Relaxed structures: CuC4N2H4Cl2

One point defect at a time was put into a sheet of CuC4N2H4Cl2: C-on-N antisite; Cl vacancy. The perfect cell has 26 atoms. Its lattice was held, and the atoms relaxed.

A sheet of CuC4N2H4Cl2, spin-polarized, relaxed in r2SCAN:
26
Lattice="7.5223 0 0 -3.7612 6.7726 0 0 0 16.8344" pbc="T T F"
H -0.456 2.118 6.407
H 3.305 2.118 6.407
H -0.456 4.655 6.407
H 3.305 4.655 6.407
Cl 1.478 0 6.666
Cl 5.239 0 6.666
C -0.254 2.693 7.299
C 3.507 2.693 7.299
C -0.254 4.079 7.299
C 3.507 4.079 7.299
Cu 0 0 8.417
Cu 3.761 0 8.417
N 0 2.009 8.417
N 3.761 2.009 8.417
N 0 4.764 8.417
N 3.761 4.764 8.417
C 0.254 2.693 9.535
C 4.015 2.693 9.535
C 0.254 4.079 9.535
C 4.015 4.079 9.535
Cl 2.283 0 10.169
Cl 6.045 0 10.169
H 0.456 2.118 10.427
H 4.217 2.118 10.427
H 0.456 4.655 10.427
H 4.217 4.655 10.427

A sheet of CuC4N2H4Cl2, spin-polarized, relaxed in PBEsol:
26
Lattice="7.4757 0 0 -3.7378 6.6985 0 0 0 16.8344" pbc="T T F"
H -0.52 2.066 6.411
H 3.218 2.066 6.411
H -0.52 4.633 6.411
H 3.218 4.633 6.411
Cl 1.457 0 6.66
Cl 5.195 0 6.66
C -0.286 2.655 7.302
C 3.452 2.655 7.302
C -0.286 4.044 7.302
C 3.452 4.044 7.302
Cu 0 0 8.417
Cu 3.738 0 8.417
N 0 1.972 8.417
N 3.738 1.972 8.417
N 0 4.726 8.417
N 3.738 4.726 8.417
C 0.286 2.655 9.532
C 4.024 2.655 9.532
C 0.286 4.044 9.532
C 4.024 4.044 9.532
Cl 2.281 0 10.174
Cl 6.019 0 10.174
H 0.52 2.066 10.423
H 4.257 2.066 10.423
H 0.52 4.633 10.423
H 4.257 4.633 10.423

A sheet of CuC4N2H4Cl2, spin-polarized, relaxed in r2SCAN+rVV10:
26
Lattice="7.3491 0 0 -3.6745 6.7616 0 0 0 16.8344" pbc="T T F"
H -0.442 2.111 6.403
H 3.233 2.111 6.403
H -0.442 4.651 6.403
H 3.233 4.651 6.403
Cl 1.469 0 6.658
Cl 5.144 0 6.658
C -0.246 2.688 7.297
C 3.429 2.688 7.297
C -0.246 4.074 7.297
C 3.429 4.074 7.297
Cu 0 0 8.417
Cu 3.675 0 8.417
N 0 2.004 8.417
N 3.675 2.004 8.417
N 0 4.758 8.417
N 3.675 4.758 8.417
C 0.246 2.688 9.538
C 3.92 2.688 9.538
C 0.246 4.074 9.538
C 3.92 4.074 9.538
Cl 2.205 0 10.176
Cl 5.88 0 10.176
H 0.442 2.111 10.431
H 4.116 2.111 10.431
H 0.442 4.651 10.431
H 4.116 4.651 10.431

A neutral C-on-N antisite in a sheet of CuC4N2H4Cl2, 26-atom cell, spin-polarized, relaxed in r2SCAN:
26
Lattice="7.5223 0 0 -3.7612 6.7726 0 0 0 16.8344" pbc="T T F"
H -0.809 2.146 6.422
H 3.256 2.139 6.419
H 3.224 4.664 6.425
H -0.725 4.629 6.491
Cl 1.338 6.722 6.584
Cl 1.356 0.106 6.739
C -0.453 2.651 7.307
C 3.477 2.706 7.311
C -0.419 4.04 7.346
C 3.469 4.094 7.311
Cu 0 0.037 8.417
C 0 1.96 8.417
N 3.761 2.015 8.417
N 0 4.721 8.417
N 3.761 4.783 8.417
Cu 0 6.732 8.417
C 0.453 2.651 9.527
C 4.046 2.706 9.523
C 0.419 4.04 9.489
C 4.053 4.094 9.524
Cl 6.166 0.106 10.095
H 0.725 4.629 10.344
Cl -1.338 6.722 10.25
H 0.809 2.146 10.413
H 4.266 2.139 10.416
H 4.298 4.664 10.409

A neutral C-on-N antisite in a sheet of CuC4N2H4Cl2, 26-atom cell, spin-polarized, relaxed in PBEsol:
26
Lattice="7.4757 0 0 -3.7378 6.6985 0 0 0 16.8344" pbc="T T F"
H -0.874 2.107 6.438
H 3.229 2.076 6.408
H 3.188 4.629 6.418
H -0.777 4.617 6.5
Cl 1.329 6.645 6.583
Cl 1.336 0.116 6.737
C -0.484 2.624 7.317
C 3.452 2.656 7.307
C 3.442 4.046 7.307
C -0.447 4.016 7.353
Cu 0 0.023 8.417
C 0 1.933 8.417
N 3.738 1.968 8.417
N 0 4.692 8.417
N 3.738 4.732 8.417
Cu 0 6.666 8.417
C 0.484 2.624 9.517
C 4.024 2.656 9.528
C 0.447 4.016 9.482
C 4.033 4.046 9.527
Cl 6.139 0.116 10.098
H 0.777 4.617 10.334
Cl -1.329 6.645 10.251
H 0.874 2.107 10.397
H 4.246 2.076 10.426
H 4.287 4.629 10.417

A neutral C-on-N antisite in a sheet of CuC4N2H4Cl2, 26-atom cell, spin-polarized, relaxed in r2SCAN+rVV10:
26
Lattice="7.3491 0 0 -3.6745 6.7616 0 0 0 16.8344" pbc="T T F"
H -0.781 2.143 6.41
H 3.187 2.132 6.414
H 3.157 4.659 6.42
H -0.696 4.626 6.48
Cl 1.337 6.71 6.581
Cl 1.35 0.102 6.734
C -0.436 2.648 7.301
C 3.399 2.7 7.308
C -0.403 4.037 7.339
C 3.393 4.088 7.308
Cu 0 0.035 8.417
C 0 1.956 8.417
N 3.675 2.009 8.417
N 0 4.717 8.417
N 3.675 4.776 8.417
Cu 0 6.723 8.417
C 0.436 2.648 9.534
C 3.95 2.7 9.526
C 0.403 4.037 9.495
C 3.957 4.088 9.527
Cl 5.999 0.102 10.1
Cl -1.337 6.71 10.253
H 0.781 2.143 10.425
H 4.162 2.132 10.421
H 0.696 4.626 10.354
H 4.192 4.659 10.415

A neutral C-on-N antisite in a sheet of CuC4N2H4Cl2, 26-atom cell, spin-polarized, relaxed in HSE06:
26
Lattice="7.7421 0 0 -3.871 6.8082 0 0 0 16.8344" pbc="T T F"
H -0.868 2.148 6.449
H 3.353 2.172 6.425
H 3.317 4.688 6.433
H -0.772 4.626 6.513
Cl 1.302 6.759 6.569
Cl 1.35 0.138 6.75
C -0.484 2.653 7.323
C 3.58 2.736 7.318
C 3.571 4.122 7.318
C -0.445 4.039 7.362
Cu 0 0.047 8.417
C 0 1.965 8.417
N 3.871 2.048 8.417
N 0 4.719 8.417
N 3.871 4.808 8.417
Cu 0 6.756 8.417
C 0.484 2.653 9.512
C 4.162 2.736 9.516
C 0.445 4.039 9.472
C 4.171 4.122 9.516
Cl 6.392 0.138 10.085
H 0.772 4.626 10.321
Cl -1.302 6.759 10.265
H 0.868 2.148 10.385
H 4.389 2.172 10.409
H 4.426 4.688 10.402

A neutral Cl vacancy in a sheet of CuC4N2H4Cl2, 26-atom cell, spin-polarized, relaxed in r2SCAN:
25
Lattice="7.5223 0 0 -3.7612 6.7726 0 0 0 16.8344" pbc="T T F"
Cl 5.578 0 6.341
H -0.437 2.205 6.312
H 3.324 4.567 6.312
H 3.746 2.07 6.358
H -0.015 4.703 6.358
C -0.246 2.74 7.233
C 3.515 4.033 7.233
C 3.745 2.668 7.259
C -0.016 4.105 7.259
Cl 1.869 0 7.682
Cu 7.088 0 8.278
Cu 4.156 0 8.374
N -0.263 2.017 8.358
N 3.986 2.025 8.407
N 0.225 4.748 8.407
N 3.498 4.756 8.358
C -0.025 2.659 9.504
C 3.988 2.751 9.528
C 0.227 4.022 9.528
C 3.736 4.113 9.504
Cl 5.661 0 10.304
H -0.052 2.068 10.41
H 4.203 2.223 10.448
H 0.441 4.549 10.448
H 3.71 4.705 10.41

A neutral Cl vacancy in a sheet of CuC4N2H4Cl2, 26-atom cell, spin-polarized, relaxed in PBEsol:
25
Lattice="7.4757 0 0 -3.7378 6.6985 0 0 0 16.8344" pbc="T T F"
Cl 5.548 0 6.319
H 3.776 2.024 6.331
H -0.457 2.164 6.287
H 3.281 4.534 6.287
H 0.038 4.675 6.331
C 3.746 2.63 7.241
C -0.252 2.706 7.216
C 3.486 3.992 7.216
C 0.008 4.069 7.241
Cl 1.859 0 7.918
Cu 6.985 0 8.285
N -0.289 1.984 8.345
N 3.449 4.715 8.345
Cu 4.193 0 8.386
N 3.992 1.988 8.393
N 0.254 4.711 8.393
C -0.049 2.626 9.495
C 3.968 2.713 9.518
C 0.23 3.986 9.518
C 3.689 4.072 9.495
Cl 5.627 0 10.344
H -0.1 2.027 10.409
H 4.189 2.176 10.446
H 0.452 4.522 10.446
H 3.638 4.672 10.409

A neutral Cl vacancy in a sheet of CuC4N2H4Cl2, 26-atom cell, spin-polarized, relaxed in r2SCAN+rVV10:
25
Lattice="7.3491 0 0 -3.6745 6.7616 0 0 0 16.8344" pbc="T T F"
Cl 5.451 0 6.326
H -0.402 2.182 6.323
H 3.273 4.58 6.323
H 3.661 2.073 6.361
H -0.013 4.688 6.361
C -0.228 2.725 7.243
C 3.447 4.036 7.243
C 3.659 2.669 7.265
C -0.015 4.093 7.265
Cl 1.824 0 7.503
Cu 6.937 0 8.282
Cu 4.05 0 8.357
N -0.249 2.009 8.373
N 3.885 2.018 8.413
N 0.21 4.744 8.413
N 3.426 4.753 8.373
C -0.027 2.658 9.519
C 3.886 2.739 9.537
C 0.212 4.023 9.537
C 3.647 4.103 9.519
Cl 5.526 0 10.314
H -0.06 2.07 10.428
H 3.615 4.691 10.428
H 4.091 2.204 10.457
H 0.417 4.557 10.457
